Relaxed structures: WMoSe4

Biaxial strain was applied to WMoSe4 in the (0001) plane. Positive strain is tensile. The atoms and the rest of the lattice relaxed, so that the only stress is the imposed one.

WMoSe4 (P-6m2), -0.75% biaxial strain in the (0001) plane, relaxed in PBE+D3(BJ) (VASP):
{"group": "P-6m2", "cell": {"a": 3.255, "c": 12.798}, "sites": [["Mo", "1a", 0, 0, 0], ["Se", "2g", 0, 0, 0.3674], ["Se", "2h", "1/3", "2/3", 0.1316], ["W", "1d", "1/3", "2/3", 0.5]]}
